Relaxed structures from a DFT study of interstitial C in InP (F-43m)

They can include metastable forms and reference structures, such as a clean host or a free molecule. Learned potentials proposed many of the starting structures, and made any amorphous part.

A periodic cell (CIn27P27, charge +3, net moment 1 μB), relaxed in HSE06:
55
Lattice="-8.8286 0 8.8286 0 8.8286 8.8286 -8.8286 8.8286 0" pbc="T T T"
In -2.914 2.901 0.081
In -8.828 8.825 0.06
In -2.92 5.832 2.929
In -8.815 11.741 2.954
P -4.478 4.427 4.364
P -7.312 7.264 4.353
P -10.297 10.261 4.393
In -3.016 2.897 5.764
In -8.828 8.74 5.778
In -5.9 5.848 5.923
In -8.818 2.897 6.024
In -11.774 5.91 5.993
In -14.654 8.766 5.982
In -2.947 8.791 5.966
P -7.252 10.151 7.207
P -10.466 13.333 7.186
P -7.341 4.399 7.414
P -4.453 7.327 7.389
P -10.225 7.362 7.398
P -13.215 10.327 7.382
In -8.763 11.861 8.089
In -14.445 6.12 8.609
In -11.684 8.907 8.776
In -8.807 5.86 8.879
In -2.988 5.883 8.868
In -5.892 8.79 8.894
In -14.711 11.759 8.866
P -10.272 4.382 10.325
P -13.131 7.415 10.318
P -16.174 10.282 10.314
P -4.431 10.264 10.33
P -13.226 13.207 10.332
P -10.321 16.154 10.301
P -7.348 7.323 10.356
C -9.057 11.556 10.381
P -7.827 12.691 10.455
P -10.154 10.303 10.596
In -14.717 8.818 11.746
In -14.69 14.688 11.808
In -11.793 17.619 11.799
In -5.863 11.592 11.925
In -9.019 14.761 11.913
In -8.694 8.664 12.008
In -11.866 11.878 11.964
P -16.172 13.206 13.247
P -10.362 7.314 13.283
P -13.212 10.208 13.253
P -13.227 16.141 13.295
P -7.343 10.225 13.423
P -10.301 13.206 13.405
In -14.667 11.742 14.642
In -8.811 5.882 14.651
P -13.229 13.145 16.224
P -16.239 16.146 16.22
P -10.317 10.25 16.252

A periodic cell (CIn27P27, charge +2), relaxed in HSE06:
55
Lattice="-8.8286 0 8.8286 0 8.8286 8.8286 -8.8286 8.8286 0" pbc="T T T"
In -5.896 5.9 0.058
In -3.178 3.189 0.363
In -8.774 5.899 2.936
In -5.891 8.787 2.941
In -5.846 2.925 2.986
In -2.916 5.871 2.995
In -11.708 8.785 3.025
In -8.779 11.706 3.008
P -4.371 4.38 4.459
P -7.319 7.323 4.453
P -10.259 10.265 4.469
In -8.471 3.18 5.659
In -3.061 8.551 5.766
In -11.718 5.883 5.941
In -5.836 5.869 5.915
In -14.631 8.784 5.948
In -8.789 8.796 5.92
In -11.733 11.739 5.926
In -5.873 11.714 5.936
In -8.774 14.633 5.943
P -10.26 7.338 7.4
P -13.19 10.265 7.4
P -7.334 10.259 7.4
P -10.259 13.187 7.398
P -7.274 4.411 7.454
P -4.388 7.287 7.457
In -8.803 17.566 8.849
In -8.796 5.902 8.863
In -11.739 8.795 8.87
In -5.882 8.807 8.862
In -14.651 11.706 8.881
In -8.789 11.739 8.871
In -11.713 14.634 8.884
P -13.207 7.323 10.342
P -16.19 10.255 10.298
P -10.26 10.259 10.326
P -13.205 13.192 10.348
P -7.319 13.206 10.34
P -10.287 16.155 10.329
P -10.206 4.411 10.386
P -7.301 7.313 10.352
P -4.399 10.215 10.386
In -8.794 8.804 11.771
In -11.723 11.716 11.785
In -14.669 14.666 11.817
P -10.27 13.245 13.236
P -10.2 7.289 13.27
P -7.274 10.212 13.259
P -13.227 10.254 13.259
P -16.137 13.191 13.282
P -13.202 16.132 13.283
P -10.952 11.018 15.541
P -13.255 13.248 16.216
P -16.155 16.153 16.197
C -10.12 9.92 16.351

A periodic cell (CIn27P27, charge +1, net moment 1 μB), relaxed in HSE06:
55
Lattice="-8.8286 0 8.8286 0 8.8286 8.8286 -8.8286 8.8286 0" pbc="T T T"
In -2.956 0.036 2.97
P -7.324 7.308 4.332
P -4.395 4.404 4.37
P -10.243 10.294 4.412
In -2.952 2.91 5.845
In -5.868 5.872 5.848
In -0.157 5.868 5.763
In -3.031 8.849 5.823
In -8.658 8.9 5.824
In -5.877 0.006 5.876
In -8.816 2.949 5.865
In -11.636 5.99 5.896
P -7.316 4.386 7.323
P -10.091 7.403 7.306
P -4.438 7.362 7.331
P -13.217 10.258 7.347
P -10.359 13.233 7.333
P -7.296 10.383 7.387
In -11.666 8.783 8.716
C -13.609 5.816 8.811
In -8.727 5.882 8.82
In -2.991 5.891 8.812
In -5.859 8.855 8.828
In -0.174 8.943 8.831
In -14.69 11.749 8.8
In -8.993 11.666 8.794
In -6.897 14.723 8.805
In -11.64 2.943 8.922
P -13.049 7.02 9.97
P -16.157 10.239 10.242
P -10.104 4.362 10.335
P -7.302 7.372 10.309
P -10.383 10.231 10.329
P -4.393 10.335 10.297
P -13.264 13.235 10.291
P -10.368 16.199 10.297
P -7.683 13.094 10.446
In -14.68 8.642 11.559
In -11.663 5.777 11.731
In -8.807 8.829 11.749
In -5.885 11.794 11.742
In -17.501 11.716 11.832
In -11.859 11.731 11.773
In -14.682 14.731 11.789
In -9.008 14.736 11.862
P -10.381 7.403 13.158
P -13.377 10.277 13.203
P -7.352 10.3 13.225
P -10.388 13.183 13.273
P -16.133 13.279 13.303
P -13.214 16.187 13.279
In -14.61 11.955 14.871
P -16.503 16.363 16.01
P -10.388 10.343 16.099
P -12.971 13.518 16.468

A periodic cell (CIn27P27, net moment 2 μB), relaxed in HSE06:
55
Lattice="-8.8286 0 8.8286 0 8.8286 8.8286 -8.8286 8.8286 0" pbc="T T T"
In -5.79 2.967 2.976
In -8.796 5.883 2.955
In -11.723 8.83 2.958
In -5.888 8.809 2.964
P -4.315 4.428 4.446
P -10.248 10.291 4.431
P -7.336 7.331 4.452
In -8.787 2.936 5.909
In -11.722 5.899 5.931
In -5.82 5.885 5.898
In -14.679 8.808 5.897
In -8.794 8.83 5.914
In -11.689 11.776 5.917
In -5.87 11.772 5.919
P -4.298 7.333 7.335
P -7.252 10.248 7.344
P -13.235 10.319 7.334
P -7.313 4.418 7.362
P -10.265 7.369 7.41
P -10.192 13.179 7.424
In -11.727 2.945 8.837
In -8.783 5.878 8.849
In -11.957 8.688 8.765
In -17.617 8.822 8.829
In -5.769 8.8 8.807
In -14.693 11.767 8.845
In -11.684 14.694 8.83
In -5.896 14.668 8.832
In -8.623 11.717 8.85
C -9.386 10.257 10.199
P -10.256 4.41 10.313
P -13.307 7.259 10.336
P -7.225 7.301 10.265
P -16.157 10.289 10.313
P -4.357 10.295 10.313
P -13.235 13.279 10.284
P -10.253 16.182 10.315
P -7.293 13.24 10.355
P -10.982 9.974 10.706
In -8.565 8.854 11.721
In -11.696 5.918 11.783
In -17.613 11.775 11.787
In -14.665 14.712 11.806
In -11.953 11.924 11.964
P -10.175 7.403 13.185
P -13.285 10.272 13.315
P -7.258 10.335 13.291
P -16.148 13.241 13.263
P -10.26 13.25 13.283
P -13.185 16.178 13.266
In -11.684 8.828 14.668
In -17.648 14.709 14.716
P -10.261 10.291 16.193
P -13.206 13.236 16.199
P -16.157 16.167 16.189

A periodic cell (CIn27P27, charge -1, net moment 1 μB), relaxed in HSE06:
55
Lattice="-8.8286 0 8.8286 0 8.8286 8.8286 -8.8286 8.8286 0" pbc="T T T"
P -7.29 7.251 4.33
P -10.2 10.179 4.267
P -4.346 4.334 4.405
In -8.737 8.757 5.784
In -2.962 8.799 5.845
In -11.684 11.517 5.761
In -5.853 5.793 5.867
In -14.454 9.018 6.03
C -12.841 10.099 7.034
P -10.246 7.31 7.235
P -10.305 13.181 7.231
P -7.477 4.474 7.338
P -4.421 7.307 7.323
P -7.351 10.271 7.3
P -12.966 11.386 8.235
In -11.745 8.842 8.558
In -11.872 14.511 8.737
In -8.874 5.95 8.83
In -5.885 8.809 8.787
In -0.049 8.778 8.782
In -8.855 11.758 8.758
In -6.289 3.166 9.133
P -13.196 7.404 10.18
P -10.318 10.259 10.221
P -7.336 13.204 10.226
P -10.34 16.051 10.17
P -10.326 4.43 10.271
P -7.379 7.4 10.3
P -4.406 10.274 10.26
P -16.338 10.227 10.375
P -13.374 13.39 10.454
In -11.837 11.751 11.643
In -11.794 5.913 11.743
In -2.909 8.746 11.655
In -14.69 8.804 11.701
In -5.876 11.767 11.747
In -8.833 14.67 11.689
In -8.86 2.994 11.774
In -8.825 8.898 11.772
In -5.925 6.052 11.894
P -10.314 13.18 13.147
P -10.282 7.36 13.214
P -13.25 10.279 13.192
P -16.193 13.275 13.241
P -7.284 10.297 13.291
P -13.201 16.275 13.279
In -11.751 14.679 14.618
In -14.716 11.766 14.664
In -8.849 11.762 14.672
In -17.625 14.754 14.735
P -10.324 10.281 16.146
P -13.237 13.241 16.13
P -16.105 16.277 16.143
In -11.783 11.77 17.618
In -14.712 14.731 17.608

A periodic cell (CIn27P27, charge -2), relaxed in HSE06:
55
Lattice="-8.8286 0 8.8286 0 8.8286 8.8286 -8.8286 8.8286 0" pbc="T T T"
In -9.011 8.908 0.292
In -2.906 5.819 2.919
In -5.912 8.814 2.903
In -3.038 0.1 3.059
P -4.431 4.393 4.425
P -7.395 7.34 4.411
P -10.273 10.349 4.391
In -5.929 5.863 5.885
In -0.065 5.969 5.938
In -8.903 8.82 5.889
In -2.991 8.891 5.899
In -11.805 11.7 5.87
P -10.305 7.25 7.338
P -4.432 7.34 7.345
P -13.25 10.161 7.325
P -7.368 10.31 7.284
P -10.297 13.174 7.324
P -7.37 4.349 7.371
In -2.917 5.861 8.774
In -11.782 8.709 8.828
In -5.902 8.882 8.771
In -14.776 11.577 8.762
In -8.832 11.696 8.824
In -11.789 3.055 8.889
In -8.886 5.794 8.873
P -13.12 12.962 10.062
P -7.329 7.324 10.196
P -13.27 7.273 10.318
P -10.253 10.151 10.286
P -4.451 10.325 10.302
P -7.385 13.202 10.294
P -16.258 10.376 10.427
P -10.47 16.14 10.441
P -10.185 4.287 10.45
In -5.779 5.671 11.33
In -8.753 8.719 11.809
In -11.735 11.628 11.751
In -5.934 11.755 11.801
In -8.86 14.671 11.774
In -17.264 12.075 12.261
P -13.034 15.792 12.936
P -13.307 10.302 13.233
P -10.251 13.087 13.216
P -10.368 7.372 13.255
P -7.349 10.233 13.3
P -15.437 14.461 13.713
C -14.459 15.844 13.992
In -15 11.922 14.416
In -8.839 11.679 14.749
In -11.723 14.539 14.702
In -15.018 17.582 15.034
P -13.302 13.138 16.133
P -10.357 10.302 16.275
P -16.481 16.192 16.54
In -14.726 14.669 17.593

A periodic cell (CIn27P27, charge +1, net moment 1 μB), relaxed in HSE06:
55
Lattice="-8.8286 0 8.8286 0 8.8286 8.8286 -8.8286 8.8286 0" pbc="T T T"
In -5.923 5.93 0.048
In -3.152 3.225 0.322
In -8.786 5.927 2.908
In -5.862 2.915 2.967
In -2.932 5.89 3
In -11.726 8.795 3.001
In -5.86 8.829 2.974
In -8.778 11.703 2.99
P -4.388 4.375 4.442
P -7.324 7.336 4.439
P -10.268 10.263 4.46
In -8.504 3.221 5.68
In -11.729 5.876 5.929
In -5.83 5.891 5.896
In -2.878 8.585 5.949
In -14.656 8.794 5.932
In -8.79 8.798 5.919
In -11.743 11.746 5.917
In -5.815 11.678 5.935
In -8.762 14.61 5.909
P -7.25 4.435 7.445
P -10.264 7.331 7.395
P -4.394 7.261 7.449
P -13.2 10.263 7.392
P -7.323 10.252 7.402
P -10.264 13.19 7.393
In -0.039 8.764 8.788
In -8.795 5.893 8.862
In -11.74 8.798 8.87
In -5.866 8.785 8.858
In -14.668 11.703 8.882
In -8.795 11.734 8.863
In -11.749 14.611 8.894
P -13.221 7.338 10.339
P -16.21 10.234 10.278
P -10.257 10.252 10.335
P -7.332 13.214 10.327
P -10.312 16.16 10.304
P -10.213 4.435 10.407
P -7.299 7.308 10.356
P -4.393 10.243 10.351
P -13.202 13.146 10.379
In -8.799 8.785 11.789
In -11.726 11.677 11.843
In -14.669 14.65 11.817
P -10.27 13.282 13.197
P -10.205 7.26 13.263
P -13.149 10.179 13.338
P -7.306 10.241 13.264
P -16.107 13.145 13.283
P -13.211 16.143 13.274
P -10.706 11.221 15.779
C -10.293 9.676 16.189
P -13.293 13.287 16.218
P -16.181 16.159 16.175

A periodic cell (CIn27P27), relaxed in HSE06:
55
Lattice="-8.8286 0 8.8286 0 8.8286 8.8286 -8.8286 8.8286 0" pbc="T T T"
In -5.87 5.859 0.047
In -8.777 5.89 2.948
In -5.813 2.934 2.963
In -11.7 8.841 2.955
P -4.319 4.401 4.415
P -7.277 7.35 4.4
P -10.225 10.298 4.435
In -11.721 5.908 5.943
In -5.806 5.876 5.867
In -14.661 8.834 5.914
In -8.724 8.837 5.878
In -11.681 11.786 5.915
In -8.8 14.684 5.936
In -5.897 11.778 6.008
P -7.305 4.361 7.275
P -4.296 7.367 7.273
P -10.171 7.341 7.37
P -13.15 10.298 7.39
P -7.317 10.269 7.431
P -10.204 13.165 7.463
In -11.7 2.939 8.834
In -8.726 5.811 8.811
In -11.697 8.74 8.793
In -17.59 8.842 8.832
In -5.745 8.806 8.783
In -14.682 11.764 8.815
In -11.683 14.762 8.79
In -8.823 11.596 8.993
P -7.181 7.258 10.203
C -9.764 10.008 10.208
P -13.349 13.436 10.184
P -10.225 4.403 10.308
P -13.195 7.333 10.31
P -16.119 10.301 10.316
P -4.343 10.293 10.304
P -7.334 13.19 10.335
P -10.233 16.198 10.308
P -11.202 9.964 11.127
In -8.629 8.7 11.616
In -11.679 5.904 11.782
In -14.621 8.86 11.792
In -17.582 11.778 11.793
In -12.1 12.15 11.874
In -14.694 14.759 11.855
P -10.157 7.355 13.211
P -7.306 10.246 13.201
P -13.272 10.365 13.344
P -16.133 13.236 13.296
P -10.289 13.281 13.252
P -13.166 16.205 13.279
In -11.663 8.861 14.618
In -8.808 11.728 14.643
P -10.24 10.293 16.175
P -13.191 13.252 16.234
P -16.131 16.173 16.207

A periodic cell (CIn27P27, charge +4), relaxed in DD-RSH-CAM:
55
Lattice="-8.8286 0 8.8286 0 8.8286 8.8286 -8.8286 8.8286 0" pbc="T T T"
In -5.991 5.999 0.049
In -0.091 0.089 0.095
In -2.751 2.798 0.113
In -2.735 0.212 2.724
In -0.134 2.792 2.743
In -8.769 5.86 2.946
In -5.885 2.986 2.964
In -2.978 5.91 2.976
In -5.866 8.768 2.954
P -4.402 4.409 4.406
P -7.333 7.32 4.41
P -10.261 10.309 4.473
In -8.755 2.926 5.853
In -2.965 2.98 5.887
In -11.446 5.907 5.933
In -5.868 5.862 5.873
In -8.785 8.758 5.871
In -2.943 8.76 5.863
In -5.982 0.053 5.985
In -0.043 5.99 5.988
In -5.95 11.416 5.957
P -7.323 4.383 7.33
P -4.397 7.316 7.335
P -13.201 10.27 7.326
P -10.265 13.21 7.335
P -10.243 7.425 7.448
P -7.455 10.197 7.462
In -5.851 2.926 8.762
In -8.754 5.872 8.762
In -2.933 5.852 8.767
In -5.862 8.755 8.781
In -11.779 8.871 8.876
In -8.869 11.773 8.877
P -7.434 7.425 10.247
P -13.202 13.192 10.238
P -10.292 4.506 10.283
P -13.224 7.342 10.282
P -16.105 10.303 10.315
P -10.338 10.332 10.345
P -4.474 10.32 10.253
P -7.337 13.219 10.275
P -10.319 16.107 10.323
In -5.916 5.906 11.446
In -8.867 8.87 11.78
In -11.807 11.789 11.816
P -10.272 7.335 13.219
P -13.225 10.236 13.234
P -7.318 10.272 13.203
P -10.236 13.197 13.216
P -15.749 13.503 13.57
P -13.541 15.718 13.553
C -14.322 14.303 14.321
P -13.576 13.513 15.758
P -10.307 10.3 16.104
P -16.293 16.298 16.292

A periodic cell (CIn27P27, charge +3, net moment 1 μB), relaxed in DD-RSH-CAM:
55
Lattice="-8.8286 0 8.8286 0 8.8286 8.8286 -8.8286 8.8286 0" pbc="T T T"
In -2.928 2.899 0.085
In -8.838 8.824 0.066
In -2.916 5.821 2.936
In -8.82 11.734 2.967
In -5.857 2.76 3.099
P -7.306 7.255 4.349
P -4.471 4.419 4.372
P -10.297 10.253 4.407
In -3.01 2.894 5.778
In -8.816 8.728 5.782
In -5.903 5.834 5.922
In -8.825 2.891 6.03
In -11.772 5.901 5.987
In -14.664 8.774 5.988
In -2.946 8.793 5.952
P -7.248 10.145 7.205
P -10.465 13.344 7.185
P -7.349 4.398 7.417
P -4.455 7.329 7.375
P -10.226 7.356 7.401
P -13.22 10.331 7.394
In -8.79 11.833 8.097
In -14.456 6.119 8.612
In -11.708 8.878 8.761
In -8.816 5.852 8.889
In -2.994 5.89 8.864
In -5.886 8.782 8.892
In -14.722 11.755 8.875
P -10.276 4.37 10.329
P -13.13 7.406 10.319
P -16.182 10.279 10.321
P -4.429 10.255 10.336
P -13.238 13.218 10.324
P -10.328 16.154 10.304
P -7.349 7.321 10.351
C -9.007 11.601 10.38
P -7.766 12.711 10.434
P -10.1 10.354 10.581
In -14.717 8.814 11.742
In -14.695 14.693 11.811
In -11.794 17.613 11.809
In -9.016 14.757 11.904
In -8.689 8.678 11.993
In -11.872 11.892 11.95
P -13.212 10.212 13.24
P -16.175 13.208 13.248
P -10.359 7.321 13.27
P -13.234 16.143 13.307
P -7.345 10.232 13.425
P -10.298 13.204 13.398
In -8.813 5.888 14.649
In -14.668 11.741 14.64
P -13.235 13.147 16.226
P -16.247 16.154 16.224
P -10.329 10.25 16.256

A periodic cell (CIn27P27, charge +2), relaxed in DD-RSH-CAM:
55
Lattice="-8.8286 0 8.8286 0 8.8286 8.8286 -8.8286 8.8286 0" pbc="T T T"
In -5.898 5.902 0.057
In -3.172 3.184 0.36
In -8.774 5.9 2.934
In -5.892 8.786 2.94
In -5.845 2.92 2.987
In -2.912 5.87 2.996
In -11.708 8.784 3.027
In -8.779 11.705 3.01
P -4.372 4.382 4.457
P -7.318 7.321 4.454
P -10.259 10.266 4.47
In -8.474 3.174 5.665
In -3.057 8.554 5.771
In -11.717 5.881 5.942
In -5.835 5.869 5.918
In -14.629 8.783 5.948
In -8.789 8.795 5.919
In -11.734 11.74 5.925
In -5.872 11.713 5.937
In -8.774 14.63 5.942
P -10.26 7.34 7.399
P -13.188 10.265 7.4
P -7.335 10.26 7.4
P -10.259 13.187 7.398
P -7.274 4.41 7.458
P -4.386 7.288 7.46
In -8.806 17.571 8.846
In -8.797 5.904 8.862
In -11.74 8.795 8.871
In -5.883 8.807 8.861
In -14.649 11.705 8.881
In -8.788 11.74 8.871
In -11.713 14.632 8.884
P -13.206 7.322 10.343
P -16.193 10.257 10.296
P -10.26 10.259 10.325
P -13.205 13.192 10.35
P -7.318 13.205 10.341
P -10.289 16.158 10.327
P -10.202 4.411 10.385
P -7.301 7.313 10.352
P -4.397 10.212 10.385
In -8.794 8.805 11.77
In -11.723 11.714 11.786
In -14.669 14.666 11.817
P -10.27 13.245 13.236
P -10.197 7.289 13.271
P -7.275 10.208 13.261
P -13.227 10.254 13.259
P -16.135 13.19 13.282
P -13.201 16.131 13.284
P -10.956 11.025 15.537
P -13.256 13.249 16.216
P -16.158 16.156 16.194
C -10.124 9.927 16.347

A periodic cell (CIn27P27, charge +1, net moment 1 μB), relaxed in DD-RSH-CAM:
55
Lattice="-8.8286 0 8.8286 0 8.8286 8.8286 -8.8286 8.8286 0" pbc="T T T"
In -2.956 0.036 2.97
P -7.321 7.309 4.329
P -4.394 4.405 4.371
P -10.243 10.294 4.412
In -2.952 2.909 5.845
In -5.868 5.872 5.848
In -0.16 5.87 5.759
In -8.65 8.904 5.821
In -3.037 8.851 5.819
In -5.874 0.005 5.877
In -8.814 2.948 5.865
In -11.634 5.992 5.899
P -7.316 4.387 7.323
P -10.084 7.407 7.303
P -4.438 7.362 7.331
P -13.216 10.259 7.35
P -10.357 13.234 7.333
P -7.293 10.389 7.387
In -11.666 8.78 8.716
C -13.613 5.814 8.812
In -8.727 5.882 8.821
In -2.99 5.89 8.813
In -5.859 8.855 8.827
In -0.177 8.947 8.83
In -14.691 11.749 8.801
In -8.996 11.663 8.796
In -6.904 14.723 8.805
In -11.639 2.943 8.924
P -13.051 7.016 9.967
P -16.155 10.237 10.242
P -10.098 4.359 10.339
P -7.301 7.372 10.309
P -10.387 10.228 10.332
P -4.393 10.335 10.296
P -13.264 13.236 10.291
P -10.367 16.2 10.296
P -7.686 13.09 10.45
In -14.676 8.636 11.553
In -11.664 5.775 11.729
In -8.805 8.83 11.749
In -5.883 11.794 11.741
In -17.495 11.713 11.836
In -11.864 11.728 11.775
In -14.683 14.73 11.79
In -9.011 14.735 11.866
P -10.385 7.407 13.154
P -13.389 10.276 13.202
P -7.348 10.3 13.225
P -10.393 13.178 13.275
P -16.13 13.279 13.308
P -13.213 16.185 13.279
In -14.603 11.96 14.875
P -16.508 16.369 16.005
P -10.392 10.346 16.094
P -12.97 13.519 16.471

A periodic cell (CIn27P27, net moment 2 μB), relaxed in DD-RSH-CAM:
55
Lattice="-8.8286 0 8.8286 0 8.8286 8.8286 -8.8286 8.8286 0" pbc="T T T"
In -5.792 2.97 2.976
In -8.794 5.882 2.953
In -11.72 8.831 2.957
In -5.885 8.807 2.963
P -4.314 4.433 4.442
P -10.245 10.295 4.427
P -7.338 7.33 4.451
In -8.792 2.939 5.91
In -11.716 5.905 5.938
In -5.819 5.887 5.898
In -14.673 8.805 5.9
In -8.793 8.832 5.911
In -11.689 11.78 5.909
In -5.877 11.77 5.923
In -8.823 14.708 5.887
P -4.291 7.337 7.327
P -7.258 10.247 7.349
P -13.229 10.326 7.334
P -7.318 4.425 7.36
P -10.266 7.383 7.418
P -10.194 13.176 7.422
In -11.728 2.945 8.839
In -11.962 8.698 8.778
In -17.609 8.823 8.829
In -5.762 8.802 8.802
In -8.646 11.706 8.849
In -14.695 11.774 8.838
In -11.68 14.701 8.825
In -5.905 14.653 8.828
In -8.785 5.886 8.851
C -9.42 10.239 10.196
P -10.253 4.409 10.312
P -13.32 7.246 10.333
P -7.214 7.3 10.261
P -16.151 10.293 10.31
P -4.358 10.297 10.315
P -13.227 13.281 10.275
P -10.249 16.185 10.313
P -7.307 13.226 10.352
P -10.991 9.933 10.761
In -8.548 8.853 11.723
In -11.694 5.924 11.778
In -17.607 11.779 11.785
In -14.658 14.709 11.805
In -11.956 11.926 11.962
P -10.166 7.406 13.179
P -13.292 10.271 13.32
P -7.255 10.339 13.299
P -16.144 13.243 13.264
P -10.261 13.255 13.283
P -13.181 16.179 13.265
In -11.674 8.835 14.66
P -10.258 10.292 16.197
P -13.205 13.233 16.197
P -16.156 16.162 16.186

A periodic cell (CIn27P27, charge -1, net moment 1 μB), relaxed in DD-RSH-CAM:
55
Lattice="-8.8286 0 8.8286 0 8.8286 8.8286 -8.8286 8.8286 0" pbc="T T T"
P -10.187 10.169 4.248
P -7.282 7.234 4.325
P -4.335 4.325 4.401
In -11.67 11.503 5.744
In -8.729 8.749 5.773
In -2.964 8.792 5.843
In -5.848 5.776 5.868
In -14.462 9.057 6.064
C -12.836 10.139 7.067
P -10.24 7.304 7.228
P -10.3 13.172 7.22
P -7.466 4.455 7.344
P -4.423 7.299 7.321
P -7.348 10.265 7.29
P -12.936 11.416 8.277
In -11.742 8.831 8.557
In -11.893 14.471 8.723
In -8.864 5.947 8.83
In -5.883 8.807 8.783
In -0.064 8.767 8.777
In -8.852 11.751 8.751
In -6.281 3.166 9.169
P -13.191 7.394 10.174
P -10.319 10.259 10.217
P -7.34 13.198 10.223
P -10.36 16.03 10.151
P -10.328 4.429 10.264
P -7.383 7.411 10.303
P -4.41 10.278 10.256
P -16.344 10.209 10.374
P -13.387 13.419 10.491
In -2.91 8.742 11.639
In -11.849 11.745 11.632
In -11.788 5.914 11.745
In -14.688 8.793 11.697
In -5.879 11.768 11.749
In -8.839 14.672 11.681
In -8.852 3.006 11.766
In -8.829 8.906 11.776
In -5.931 6.095 11.926
P -10.322 13.18 13.135
P -10.275 7.359 13.216
P -13.254 10.27 13.191
P -16.19 13.283 13.242
P -7.287 10.299 13.297
P -13.2 16.314 13.304
In -11.756 14.682 14.608
In -14.714 11.765 14.659
In -8.857 11.769 14.668
In -17.623 14.753 14.74
P -10.328 10.28 16.14
P -13.24 13.249 16.124
P -16.103 16.284 16.139
In -11.787 11.771 17.609
In -14.72 14.729 17.607

A periodic cell (CIn27P27, charge -2), relaxed in DD-RSH-CAM:
55
Lattice="-8.8286 0 8.8286 0 8.8286 8.8286 -8.8286 8.8286 0" pbc="T T T"
In -9.014 8.911 0.301
In -2.903 5.816 2.916
In -3.041 0.11 3.065
P -4.431 4.395 4.424
P -7.396 7.344 4.41
P -10.261 10.361 4.383
In -5.931 5.864 5.885
In -0.068 5.962 5.932
In -8.906 8.823 5.888
In -11.803 11.7 5.866
P -10.306 7.249 7.337
P -4.431 7.341 7.345
P -13.245 10.156 7.321
P -7.366 10.311 7.283
P -10.297 13.17 7.325
P -7.371 4.351 7.373
In -2.916 5.861 8.774
In -11.781 8.707 8.831
In -5.902 8.882 8.771
In -14.778 11.57 8.758
In -8.832 11.694 8.826
In -11.787 3.057 8.889
In -8.889 5.792 8.877
P -13.116 12.953 10.055
P -7.328 7.322 10.195
P -13.273 7.27 10.318
P -10.249 10.147 10.29
P -4.451 10.329 10.299
P -7.383 13.206 10.291
P -16.265 10.389 10.436
P -10.478 16.142 10.449
P -10.178 4.278 10.456
In -5.78 5.663 11.326
In -14.741 8.817 11.729
In -8.749 8.714 11.812
In -11.733 11.626 11.752
In -5.934 11.758 11.8
In -8.859 14.672 11.774
In -17.256 12.095 12.268
P -13.036 15.793 12.934
P -13.31 10.304 13.235
P -10.251 13.088 13.217
P -10.372 7.372 13.255
P -7.344 10.233 13.298
P -15.434 14.461 13.714
C -14.457 15.843 13.992
In -15.003 11.921 14.415
In -11.82 8.894 14.728
In -8.838 11.677 14.749
In -11.727 14.537 14.704
In -15.021 17.581 15.036
P -13.307 13.127 16.128
P -10.356 10.303 16.278
P -16.49 16.188 16.541
In -14.725 14.667 17.585

A periodic cell (CIn27P27, charge +1, net moment 1 μB), relaxed in DD-RSH-CAM:
55
Lattice="-8.8286 0 8.8286 0 8.8286 8.8286 -8.8286 8.8286 0" pbc="T T T"
In -5.92 5.925 0.044
In -3.14 3.216 0.322
In -8.787 5.923 2.91
In -5.86 2.915 2.97
In -2.93 5.887 3.001
In -11.723 8.792 3.002
In -5.86 8.824 2.972
In -8.774 11.699 2.993
P -4.385 4.376 4.445
P -7.322 7.333 4.437
P -10.266 10.263 4.461
In -8.507 3.214 5.694
In -11.728 5.871 5.929
In -5.829 5.888 5.9
In -2.887 8.586 5.942
In -14.655 8.792 5.934
In -8.789 8.795 5.918
In -11.74 11.743 5.919
In -5.815 11.68 5.934
In -8.762 14.612 5.912
P -10.266 7.333 7.393
P -13.198 10.262 7.393
P -7.326 10.256 7.399
P -10.264 13.191 7.394
P -7.245 4.439 7.452
P -4.396 7.262 7.453
In -0.052 8.777 8.774
In -8.796 5.895 8.862
In -11.741 8.795 8.87
In -5.867 8.791 8.857
In -14.666 11.699 8.885
In -8.794 11.736 8.865
In -11.746 14.613 8.896
P -13.222 7.333 10.338
P -16.21 10.231 10.277
P -10.259 10.255 10.332
P -7.329 13.215 10.329
P -10.306 16.166 10.301
P -10.206 4.438 10.411
P -7.3 7.314 10.356
P -4.391 10.242 10.357
P -13.202 13.149 10.377
In -8.8 8.791 11.789
In -11.725 11.679 11.842
In -14.671 14.651 11.815
P -10.268 13.276 13.203
P -10.203 7.262 13.261
P -13.151 10.184 13.336
P -7.302 10.242 13.267
P -16.109 13.149 13.283
P -13.211 16.142 13.275
P -10.72 11.221 15.766
C -10.31 9.676 16.174
P -13.285 13.28 16.219
P -16.184 16.164 16.179

A periodic cell (CIn27P27), relaxed in DD-RSH-CAM:
55
Lattice="-8.8286 0 8.8286 0 8.8286 8.8286 -8.8286 8.8286 0" pbc="T T T"
In -5.871 5.857 0.055
In -8.78 5.891 2.945
In -5.811 2.939 2.954
In -11.694 8.844 2.959
P -4.319 4.406 4.407
P -7.274 7.347 4.396
P -10.215 10.3 4.434
In -11.72 5.901 5.936
In -5.807 5.874 5.865
In -14.663 8.837 5.911
In -8.714 8.836 5.875
In -11.68 11.792 5.904
In -8.795 14.684 5.941
In -5.9 11.781 6.03
P -7.306 4.355 7.269
P -4.296 7.369 7.268
P -10.167 7.336 7.361
P -13.143 10.3 7.379
P -7.328 10.27 7.446
P -10.208 13.165 7.463
In -11.694 2.942 8.841
In -8.722 5.81 8.806
In -2.852 5.942 8.787
In -17.578 8.845 8.833
In -11.678 8.755 8.782
In -5.744 8.805 8.784
In -14.674 11.764 8.807
In -8.858 11.586 9.005
P -7.183 7.259 10.204
C -9.808 9.994 10.228
P -13.351 13.446 10.177
P -10.214 4.405 10.311
P -13.19 7.336 10.303
P -16.107 10.304 10.318
P -4.338 10.29 10.305
P -7.348 13.183 10.331
P -10.229 16.205 10.304
P -11.264 9.938 11.13
In -8.632 8.706 11.616
In -11.676 5.91 11.778
In -14.612 8.858 11.794
In -17.571 11.782 11.794
In -12.115 12.149 11.866
In -14.694 14.766 11.858
P -10.154 7.349 13.218
P -7.304 10.25 13.191
P -10.289 13.267 13.24
P -16.124 13.237 13.305
P -13.164 16.207 13.281
P -13.275 10.361 13.363
In -11.655 8.86 14.623
In -8.809 11.721 14.639
P -10.236 10.293 16.185
P -13.187 13.256 16.242
P -16.122 16.172 16.208
